Trigonal Co3Cu2 from first principles

This crystal was derived from Ni3Cu2 (R-3m) by replacing Ni by Co.

Method
Structure relaxed by PBEsol in our DFT code. Also run on that structure: the hybrid HSE06 (our DFT code). Relaxed separately: the machine-learned potential MACE-MPA-0 and r2SCAN (our DFT code).

Computing times, on virtual CPUs of a shared AMD EPYC server
Method | k-points | One run
PBEsol (our DFT code) | 17×17×17 | 96 s on 2 CPUs
r2SCAN (our DFT code) | 17×17×17 | 78 s on 2 CPUs
TM (VASP) | 17×17×17 | not given
HSE06 (our DFT code) | 14×14×14 | 78 s on 16 CPUs
HISS (our DFT code) | 14×14×14 | 91 s on 16 CPUs
MACE-MPA-0 | n/a | under 1 s on 1 CPU
PBEsol+DMFT (w2dynamics) | 16×16×16 | not given
One run is the wall time to compute the 5-atom cell from scratch, at fixed geometry with those k-points, plus any analysis of its bands, orbitals and charges, which differs between methods. DMFT's k-points and times are for primitive cells, which can have fewer atoms, and one run covers its bands and all the iterations of its loop.

HSE06 tends to make a metal's bands too wide and its moments too large, so a GGA is often nearer to measurement. The density of states is a broadened average over interpolated bands, and can be 20% or more from the value at the Fermi level itself. Bulk Co3Cu2 was computed with parallel spins. At its relaxed geometry under PBEsol, one antiparallel start ends within 15 meV per magnetic atom, so the true order is left open.

Structure
data_Co3Cu2
_symmetry_space_group_name_H-M 'R-3m'
_symmetry_Int_Tables_number 166
_cell_length_a 2.472
_cell_length_b 2.472
_cell_length_c 30.529
_cell_angle_alpha 90
_cell_angle_beta 90
_cell_angle_gamma 120
loop_
_atom_site_label
_atom_site_fract_x
_atom_site_fract_y
_atom_site_fract_z
Co1 0 0 0
Co2 0 0 0.3977
Cu1 0 0 0.2008

Stability
At 0 K, MACE-MPA-0 finds no imaginary vibration in a supercell of 80 atoms. In PBEsol it is unstable against its elements.

Properties
Property | PBEsol | HSE06 | MACE-MPA-0 | r2SCAN
Formation energy (eV/atom) | 0.059 | n/a | 0.045 | 0.044
Spin moment per atom (μB) | 0.96 | 1.13 | n/a | 1.08
Volume per atom (Å³) | 10.77 | n/a | 11.26 | 11.03
Bulk modulus (GPa) | n/a | n/a | 164 | n/a
Density of states at E_F (states/eV per atom) | 0.85 | 0.34 | n/a | 0.65

It has no band gap in PBEsol, and the states at the Fermi level are mainly Co d. It has none in HSE06 or HISS either. Dynamical mean-field theory (PBEsol+DMFT in w2dynamics; U = 7.3 eV and J = 0.88 eV on Co d) describes the paramagnet at 600 K. Such results depend on U and J. The paramagnet is a Fermi liquid. It has a mass enhancement of 2.1 and unscreened d moments of up to 0.8 μB.